Relaxed structures: TiPdSi

In TiPdSi, one Pd atom in 16 was replaced by Zn or In. All runs used one cell of 48 atoms, in which the atoms and the lattice relaxed.

TiPdSi (Pnma), relaxed in optPBE-vdW (VASP):
{"group": "Pnma", "cell": {"a": 6.378, "b": 3.802, "c": 7.466}, "sites": [["Pd", "4c", 0.1461, 0.25, 0.5626], ["Si", "4c", 0.2475, 0.75, 0.3747], ["Ti", "4c", 0.0303, 0.25, 0.1772]]}

TiPdSi (Pnma), relaxed in r2SCAN+D3(BJ)+SOC (our DFT code):
{"group": "Pnma", "cell": {"a": 6.292, "b": 3.745, "c": 7.354}, "sites": [["Pd", "4c", 0.1456, 0.25, 0.5622], ["Si", "4c", 0.2455, 0.75, 0.3739], ["Ti", "4c", 0.0296, 0.25, 0.1763]]}

Zn substituting for Pd in TiPdSi (Pnma), 1 in 16, relaxed in r2SCAN (our DFT code):
48
Lattice="-6.3237 0 -7.3807 6.3345 0 -7.3898 6.3291 -7.5416 -0.0046" pbc="T T T"
Si 1.63 -2.821 -13.847
Ti -0.177 -0.965 -13.469
Ti 2.984 -4.713 -12.383
Si 4.787 -6.599 -12.026
Pd 7.242 -6.599 -11.521
Pd 0.933 -2.835 -11.54
Pd 5.421 -4.709 -10.634
Pd -0.909 -0.947 -10.63
Si 7.889 -4.712 -10.154
Si 1.566 -4.718 -10.139
Si 1.559 -0.945 -10.15
Ti 3.376 -6.599 -9.817
Ti 9.688 -6.599 -9.783
Ti 3.35 -2.827 -9.775
Ti 6.484 -6.599 -8.685
Ti 0.202 -2.844 -8.699
Ti 6.531 -2.812 -8.704
Si 4.722 -4.696 -8.344
Si -1.607 -0.96 -8.34
Si 4.718 -0.943 -8.314
Pd 2.279 -4.758 -7.825
Pd 8.568 -4.712 -7.847
Pd -4.05 -0.898 -7.82
Pd 2.239 -0.944 -7.843
Zn 4.11 -6.599 -6.952
Pd 10.417 -6.599 -6.938
Pd -2.239 -2.822 -6.922
Pd 4.09 -2.834 -6.927
Si 7.932 -6.599 -6.465
Si 1.624 -2.835 -6.462
Si 1.579 -6.599 -6.424
Ti -0.182 -4.691 -6.084
Ti 6.137 -4.701 -6.08
Ti -0.192 -0.955 -6.075
Ti 2.984 -4.733 -4.989
Ti -3.345 -0.924 -4.985
Ti 2.978 -0.943 -4.998
Si 4.805 -6.599 -4.638
Si -1.558 -2.824 -4.612
Si 4.771 -2.832 -4.617
Pd 7.259 -6.599 -4.154
Pd 0.928 -2.821 -4.155
Pd 5.413 -4.716 -3.232
Pd -0.916 -0.94 -3.228
Si 1.561 -0.938 -2.754
Ti 3.345 -2.829 -2.39
Ti 6.52 -6.599 -1.301
Si 4.713 -4.713 -0.929

Zn substituting for Pd in TiPdSi (Pnma), 1 in 16, relaxed in PBEsol (our DFT code):
48
Lattice="-6.2687 0 -7.3468 6.2795 0 -7.356 6.2741 -7.5141 -0.0046" pbc="T T T"
Si 1.614 -2.811 -13.782
Ti -0.179 -0.962 -13.404
Ti 2.956 -4.697 -12.33
Si 4.745 -6.575 -11.973
Pd 7.184 -6.575 -11.465
Pd 0.928 -2.824 -11.482
Pd 5.371 -4.693 -10.589
Pd -0.903 -0.942 -10.585
Si 1.555 -4.701 -10.093
Si 7.822 -4.694 -10.106
Si 1.548 -0.941 -10.102
Ti 3.35 -6.575 -9.768
Ti 9.607 -6.575 -9.737
Ti 3.325 -2.819 -9.725
Ti 0.202 -2.832 -8.662
Ti 6.476 -2.803 -8.667
Ti 6.432 -6.575 -8.648
Si 4.683 -4.679 -8.307
Si -1.591 -0.956 -8.302
Si 4.678 -0.941 -8.278
Pd 2.253 -4.737 -7.786
Pd 8.491 -4.695 -7.807
Pd -4.022 -0.898 -7.782
Pd 2.217 -0.941 -7.802
Zn 4.081 -6.575 -6.92
Pd 10.33 -6.575 -6.911
Pd -2.218 -2.81 -6.894
Pd 4.056 -2.825 -6.899
Si 1.56 -6.575 -6.397
Si 7.862 -6.575 -6.435
Si 1.609 -2.825 -6.43
Ti -0.184 -4.674 -6.053
Ti 6.083 -4.682 -6.049
Ti -0.191 -0.953 -6.044
Ti 2.955 -4.716 -4.971
Ti -3.319 -0.919 -4.967
Ti 2.95 -0.938 -4.978
Si 4.761 -6.575 -4.614
Si -1.547 -2.815 -4.592
Si 4.727 -2.821 -4.596
Pd 7.198 -6.575 -4.131
Pd 0.923 -2.811 -4.131
Pd 5.364 -4.697 -3.223
Pd -0.91 -0.938 -3.218
Si 1.549 -0.935 -2.741
Ti 3.32 -2.817 -2.374
Ti 6.464 -6.575 -1.3
Si 4.673 -4.695 -0.926

Zn substituting for Pd in TiPdSi (Pnma), 1 in 16, relaxed in optPBE-vdW (VASP):
48
Lattice="-6.3671 0 -7.4561 6.38 0 -7.4671 6.3735 -7.614 -0.0055" pbc="T T T"
Si 1.629 -2.847 -13.995
Ti -0.183 -0.976 -13.602
Ti 3 -4.759 -12.518
Si 4.808 -6.662 -12.148
Pd 0.946 -2.863 -11.662
Pd 7.301 -6.662 -11.642
Pd 5.456 -4.755 -10.744
Pd -0.917 -0.956 -10.738
Si 7.96 -4.756 -10.264
Si 1.586 -0.955 -10.259
Si 1.593 -4.764 -10.247
Ti 3.406 -6.662 -9.916
Ti 9.763 -6.662 -9.88
Ti 3.381 -2.856 -9.869
Ti 6.539 -6.662 -8.783
Ti 0.211 -2.873 -8.796
Ti 6.585 -2.838 -8.801
Si 4.773 -4.739 -8.427
Si -1.6 -0.971 -8.422
Si 4.766 -0.953 -8.397
Pd 2.292 -4.805 -7.908
Pd 8.624 -4.757 -7.931
Pd 2.25 -0.953 -7.926
Pd -4.082 -0.906 -7.902
Zn 4.147 -6.662 -7.022
Pd 10.496 -6.662 -7.009
Pd 4.123 -2.861 -6.996
Pd -2.25 -2.849 -6.991
Si 1.571 -6.662 -6.495
Si 7.974 -6.662 -6.538
Si 1.623 -2.863 -6.534
Ti -0.189 -4.734 -6.141
Ti 6.176 -4.745 -6.136
Ti -0.197 -0.966 -6.131
Ti 2.994 -0.952 -5.056
Ti 2.998 -4.776 -5.046
Ti -3.375 -0.935 -5.04
Si 4.824 -6.662 -4.682
Si -1.584 -2.852 -4.655
Si 4.79 -2.859 -4.66
Pd 7.315 -6.662 -4.201
Pd 0.94 -2.847 -4.2
Pd 5.446 -4.761 -3.265
Pd -0.927 -0.95 -3.259
Si 1.586 -0.947 -2.786
Ti 3.375 -2.855 -2.407
Ti 6.57 -6.662 -1.323
Si 4.759 -4.758 -0.935

Zn substituting for Pd in TiPdSi (Pnma), 1 in 16, relaxed in r2SCAN+D3(BJ)+SOC (our DFT code):
48
Lattice="-6.2813 0 -7.3441 6.2917 0 -7.3529 6.2865 -7.497 -0.0044" pbc="T T T"
Si 1.616 -2.804 -13.777
Ti -0.177 -0.958 -13.402
Ti 2.962 -4.685 -12.321
Si 4.753 -6.56 -11.967
Pd 7.195 -6.56 -11.463
Pd 0.928 -2.818 -11.482
Pd 5.383 -4.681 -10.581
Pd -0.904 -0.942 -10.576
Si 1.557 -4.69 -10.087
Si 7.837 -4.684 -10.103
Si 1.551 -0.939 -10.098
Ti 3.354 -6.56 -9.766
Ti 9.625 -6.56 -9.735
Ti 3.329 -2.811 -9.726
Ti 0.202 -2.826 -8.656
Ti 6.488 -2.796 -8.66
Ti 6.442 -6.56 -8.641
Si 4.691 -4.67 -8.302
Si -1.595 -0.953 -8.298
Si 4.688 -0.938 -8.275
Pd 2.262 -4.729 -7.786
Pd 8.509 -4.684 -7.808
Pd -4.025 -0.893 -7.781
Pd 2.222 -0.938 -7.803
Zn 4.083 -6.56 -6.918
Pd 10.348 -6.56 -6.903
Pd -2.224 -2.805 -6.889
Pd 4.063 -2.817 -6.893
Si 1.568 -6.56 -6.391
Si 7.877 -6.56 -6.431
Si 1.611 -2.819 -6.428
Ti -0.183 -4.664 -6.054
Ti 6.094 -4.674 -6.05
Ti -0.193 -0.949 -6.045
Ti 2.963 -4.705 -4.966
Ti -3.323 -0.917 -4.962
Ti 2.957 -0.937 -4.973
Si 4.77 -6.56 -4.619
Si -1.549 -2.808 -4.591
Si 4.737 -2.815 -4.595
Pd 7.211 -6.56 -4.133
Pd 0.923 -2.804 -4.134
Pd 5.375 -4.689 -3.217
Pd -0.911 -0.934 -3.213
Si 1.551 -0.933 -2.738
Ti 3.324 -2.812 -2.377
Ti 6.477 -6.56 -1.294
Si 4.683 -4.685 -0.926

Zn substituting for Pd in TiPdSi (Pnma), 1 in 16, relaxed in HSE06 (our DFT code):
48
Lattice="-6.3145 0 -7.3662 6.3299 0 -7.3793 6.3222 -7.5 -0.0065" pbc="T T T"
Si 1.627 -2.803 -13.82
Ti -0.174 -0.958 -13.451
Ti 2.982 -4.683 -12.362
Si 4.775 -6.562 -12.011
Pd 7.23 -6.562 -11.498
Pd 0.933 -2.821 -11.522
Pd 5.418 -4.678 -10.623
Pd -0.904 -0.947 -10.617
Si 1.576 -4.692 -10.115
Si 7.887 -4.686 -10.134
Si 1.565 -0.939 -10.127
Ti 3.379 -6.562 -9.804
Ti 9.68 -6.562 -9.764
Ti 3.348 -2.804 -9.761
Ti 6.477 -6.562 -8.677
Ti 0.206 -2.827 -8.686
Ti 6.529 -2.798 -8.693
Si 4.729 -4.661 -8.345
Si -1.593 -0.964 -8.338
Si 4.724 -0.934 -8.307
Pd 2.289 -4.735 -7.809
Pd 8.563 -4.685 -7.834
Pd -4.034 -0.89 -7.802
Pd 2.241 -0.94 -7.827
Zn 4.103 -6.562 -6.946
Pd 10.399 -6.562 -6.926
Pd -2.237 -2.81 -6.913
Pd 4.085 -2.815 -6.919
Si 7.914 -6.562 -6.454
Si 1.567 -6.562 -6.401
Si 1.619 -2.822 -6.448
Ti -0.181 -4.666 -6.078
Ti 6.136 -4.668 -6.072
Ti -0.186 -0.957 -6.065
Ti 2.98 -4.71 -4.976
Ti -3.342 -0.915 -4.969
Ti 2.974 -0.942 -4.989
Si 4.801 -6.562 -4.628
Si -1.565 -2.806 -4.61
Si 4.757 -2.819 -4.617
Pd 7.251 -6.562 -4.149
Pd 0.925 -2.804 -4.149
Pd 5.415 -4.688 -3.228
Pd -0.908 -0.937 -3.221
Si 1.568 -0.933 -2.742
Ti 3.341 -2.821 -2.388
Ti 6.514 -6.562 -1.296
Si 4.716 -4.69 -0.934

In substituting for Pd in TiPdSi (Pnma), 1 in 16, relaxed in r2SCAN (our DFT code):
48
Lattice="-6.3354 0 -7.4137 6.3578 0 -7.4327 6.3466 -7.565 -0.0095" pbc="T T T"
Si 1.66 -2.818 -13.911
Ti -0.177 -0.992 -13.547
Ti 3.001 -4.733 -12.453
Si 4.814 -6.619 -12.112
Pd 7.275 -6.619 -11.585
Pd 0.95 -2.847 -11.6
Pd 5.452 -4.721 -10.733
Pd -0.894 -0.953 -10.723
Si 1.587 -4.735 -10.199
Si 7.908 -4.723 -10.2
Si 1.562 -0.95 -10.191
Ti 3.409 -6.619 -9.911
Ti 9.694 -6.619 -9.808
Ti 3.361 -2.825 -9.841
Ti 6.516 -6.619 -8.756
Ti 6.575 -2.806 -8.751
Ti 0.229 -2.868 -8.742
Si 4.764 -4.634 -8.469
Si -1.583 -1.04 -8.459
Si 4.73 -0.949 -8.356
Pd 2.27 -4.768 -7.879
Pd 8.591 -4.722 -7.886
Pd 2.245 -0.951 -7.876
Pd -4.077 -0.905 -7.869
In 4.149 -6.619 -6.958
Pd 10.447 -6.619 -6.985
Pd -2.245 -2.828 -6.958
Pd 4.101 -2.846 -6.967
Si 1.499 -6.619 -6.458
Si 7.951 -6.619 -6.512
Si 1.649 -2.856 -6.488
Ti -0.188 -4.681 -6.123
Ti 6.177 -4.675 -6.106
Ti -0.169 -0.999 -6.096
Ti 2.986 -4.738 -4.966
Ti -3.36 -0.935 -4.957
Ti 2.99 -0.941 -5.03
Si 4.784 -2.845 -4.651
Si -1.562 -2.828 -4.641
Si 4.85 -6.619 -4.516
Pd 7.29 -6.619 -4.188
Pd 0.939 -2.826 -4.177
Pd 5.442 -4.705 -3.231
Pd -0.904 -0.969 -3.221
Si 1.575 -0.939 -2.776
Ti 3.35 -2.849 -2.418
Ti 6.525 -6.619 -1.327
Si 4.719 -4.724 -0.932

In substituting for Pd in TiPdSi (Pnma), 1 in 16, relaxed in PBEsol (our DFT code):
48
Lattice="-6.2798 0 -7.378 6.3048 0 -7.3991 6.2923 -7.5353 -0.0106" pbc="T T T"
Si 1.647 -2.807 -13.844
Ti -0.176 -0.99 -13.479
Ti 2.976 -4.714 -12.4
Si 4.775 -6.593 -12.058
Pd 7.216 -6.593 -11.528
Pd 0.946 -2.835 -11.54
Pd 5.404 -4.703 -10.687
Pd -0.888 -0.948 -10.676
Si 1.578 -4.717 -10.152
Si 7.843 -4.706 -10.152
Si 1.551 -0.946 -10.142
Ti 3.385 -6.593 -9.861
Ti 9.617 -6.593 -9.76
Ti 3.338 -2.813 -9.792
Ti 6.464 -6.593 -8.718
Ti 0.231 -2.858 -8.703
Ti 6.524 -2.794 -8.713
Si 4.728 -4.614 -8.429
Si -1.564 -1.037 -8.419
Si 4.692 -0.946 -8.319
Pd 2.249 -4.747 -7.839
Pd 8.517 -4.703 -7.846
Pd -4.043 -0.904 -7.828
Pd 2.224 -0.949 -7.836
Pd 10.362 -6.593 -6.961
In 4.122 -6.593 -6.928
Pd -2.223 -2.815 -6.928
Pd 4.069 -2.836 -6.938
Si 7.885 -6.593 -6.482
Si 1.635 -2.844 -6.455
Si 1.483 -6.593 -6.43
Ti -0.189 -4.662 -6.091
Ti 6.125 -4.658 -6.077
Ti -0.167 -0.994 -6.066
Ti 2.954 -4.726 -4.953
Ti 2.963 -0.937 -5.011
Ti -3.338 -0.926 -4.942
Si -1.552 -2.817 -4.62
Si 4.74 -2.834 -4.63
Si 4.807 -6.593 -4.494
Pd 7.232 -6.593 -4.165
Pd 0.934 -2.817 -4.151
Pd 5.393 -4.684 -3.224
Pd -0.899 -0.968 -3.213
Si 1.565 -0.935 -2.763
Ti 3.326 -2.839 -2.403
Ti 6.473 -6.593 -1.327
Si 4.679 -4.705 -0.93

In substituting for Pd in TiPdSi (Pnma), 1 in 16, relaxed in optPBE-vdW (VASP):
48
Lattice="-6.3781 0 -7.4882 6.4043 0 -7.5105 6.3912 -7.6379 -0.0111" pbc="T T T"
Si 1.662 -2.844 -14.058
Ti -0.181 -1.005 -13.679
Ti 3.02 -4.779 -12.588
Si 4.837 -6.683 -12.234
Pd 7.336 -6.683 -11.708
Pd 0.965 -2.875 -11.72
Pd 5.489 -4.768 -10.845
Pd -0.902 -0.96 -10.833
Si 1.614 -4.782 -10.308
Si 7.98 -4.769 -10.309
Si 1.589 -0.96 -10.298
Ti 3.438 -6.683 -10.012
Ti 9.77 -6.683 -9.903
Ti 3.394 -2.854 -9.936
Ti 6.572 -6.683 -8.854
Ti 0.241 -2.898 -8.837
Ti 6.632 -2.83 -8.848
Si 4.818 -4.677 -8.551
Si -1.573 -1.052 -8.54
Si 4.779 -0.958 -8.439
Pd 2.284 -4.816 -7.962
Pd 8.648 -4.767 -7.97
Pd 2.257 -0.961 -7.959
Pd -4.107 -0.913 -7.951
Pd 10.527 -6.683 -7.059
In 4.184 -6.683 -7.028
Pd -2.255 -2.854 -7.026
Pd 4.136 -2.874 -7.037
Si 7.993 -6.683 -6.586
Si 1.649 -2.884 -6.558
Si 1.491 -6.683 -6.531
Ti -0.194 -4.724 -6.18
Ti 6.219 -4.717 -6.165
Ti -0.173 -1.011 -6.153
Ti 3.007 -0.95 -5.089
Ti 2.999 -4.781 -5.024
Ti -3.392 -0.947 -5.013
Si -1.588 -2.856 -4.684
Si 4.803 -2.872 -4.695
Si 4.868 -6.683 -4.557
Pd 7.344 -6.683 -4.237
Pd 0.952 -2.853 -4.22
Pd 5.476 -4.748 -3.265
Pd -0.915 -0.981 -3.253
Si 1.601 -0.946 -2.809
Ti 3.381 -2.875 -2.436
Ti 6.575 -6.683 -1.351
Si 4.765 -4.77 -0.939

In substituting for Pd in TiPdSi (Pnma), 1 in 16, relaxed in r2SCAN+D3(BJ)+SOC (our DFT code):
48
Lattice="-6.2925 0 -7.3767 6.3147 0 -7.3955 6.3036 -7.5207 -0.0094" pbc="T T T"
Si 1.646 -2.801 -13.84
Ti -0.177 -0.986 -13.478
Ti 2.98 -4.705 -12.391
Si 4.78 -6.581 -12.052
Pd 7.227 -6.581 -11.526
Pd 0.945 -2.831 -11.541
Pd 5.414 -4.693 -10.679
Pd -0.889 -0.948 -10.669
Si 1.578 -4.707 -10.147
Si 7.857 -4.696 -10.148
Si 1.553 -0.945 -10.138
Ti 3.387 -6.581 -9.858
Ti 9.631 -6.581 -9.759
Ti 3.34 -2.809 -9.792
Ti 6.472 -6.581 -8.712
Ti 0.229 -2.851 -8.698
Ti 6.532 -2.789 -8.707
Si 4.733 -4.608 -8.426
Si -1.57 -1.033 -8.416
Si 4.699 -0.944 -8.316
Pd 2.254 -4.74 -7.839
Pd 8.532 -4.695 -7.846
Pd -4.05 -0.9 -7.829
Pd 2.228 -0.946 -7.836
Pd 10.377 -6.581 -6.951
In 4.122 -6.581 -6.924
Pd -2.229 -2.811 -6.924
Pd 4.074 -2.83 -6.933
Si 7.895 -6.581 -6.478
Si 1.635 -2.839 -6.454
Si 1.489 -6.581 -6.425
Ti -0.188 -4.655 -6.092
Ti 6.133 -4.649 -6.076
Ti -0.17 -0.992 -6.066
Ti 2.969 -0.936 -5.005
Ti 2.965 -4.713 -4.945
Ti -3.339 -0.927 -4.935
Si -1.554 -2.811 -4.619
Si 4.75 -2.829 -4.629
Si 4.815 -6.581 -4.499
Pd 7.242 -6.581 -4.166
Pd 0.934 -2.81 -4.155
Pd 5.404 -4.678 -3.216
Pd -0.899 -0.963 -3.207
Si 1.567 -0.933 -2.76
Ti 3.329 -2.832 -2.405
Ti 6.482 -6.581 -1.321
Si 4.688 -4.697 -0.929

In substituting for Pd in TiPdSi (Pnma), 1 in 16, relaxed in HSE06 (our DFT code):
48
Lattice="-6.326 0 -7.3991 6.3491 0 -7.4186 6.3375 -7.5235 -0.0098" pbc="T T T"
Si 1.654 -2.8 -13.882
Ti -0.174 -0.984 -13.521
Ti 2.995 -4.704 -12.426
Si 4.798 -6.583 -12.091
Pd 7.263 -6.583 -11.559
Pd 0.946 -2.832 -11.58
Pd 5.448 -4.693 -10.715
Pd -0.89 -0.95 -10.706
Si 1.589 -4.705 -10.175
Si 7.904 -4.696 -10.176
Si 1.567 -0.946 -10.166
Ti 3.407 -6.583 -9.89
Ti 9.686 -6.583 -9.791
Ti 3.354 -2.81 -9.821
Ti 6.504 -6.583 -8.746
Ti 0.227 -2.848 -8.73
Ti 6.564 -2.795 -8.74
Si 4.761 -4.61 -8.461
Si -1.577 -1.033 -8.451
Si 4.732 -0.942 -8.344
Pd 2.27 -4.747 -7.866
Pd 8.581 -4.698 -7.869
Pd -4.068 -0.895 -7.856
Pd 2.244 -0.945 -7.859
Pd 10.428 -6.583 -6.969
Pd 4.093 -2.828 -6.957
In 4.141 -6.583 -6.94
Pd -2.245 -2.814 -6.947
Si 7.929 -6.583 -6.495
Si 1.642 -2.843 -6.473
Si 1.494 -6.583 -6.436
Ti -0.186 -4.659 -6.113
Ti 6.168 -4.644 -6.094
Ti -0.17 -0.999 -6.084
Ti 2.987 -4.716 -4.952
Ti 2.984 -0.939 -5.017
Ti -3.351 -0.926 -4.942
Si -1.567 -2.813 -4.636
Si 4.771 -2.829 -4.646
Si 4.846 -6.583 -4.518
Pd 7.279 -6.583 -4.175
Pd 0.935 -2.811 -4.171
Pd 5.437 -4.68 -3.226
Pd -0.901 -0.962 -3.217
Si 1.577 -0.938 -2.766
Ti 3.342 -2.833 -2.413
Ti 6.515 -6.583 -1.318
Si 4.721 -4.7 -0.935
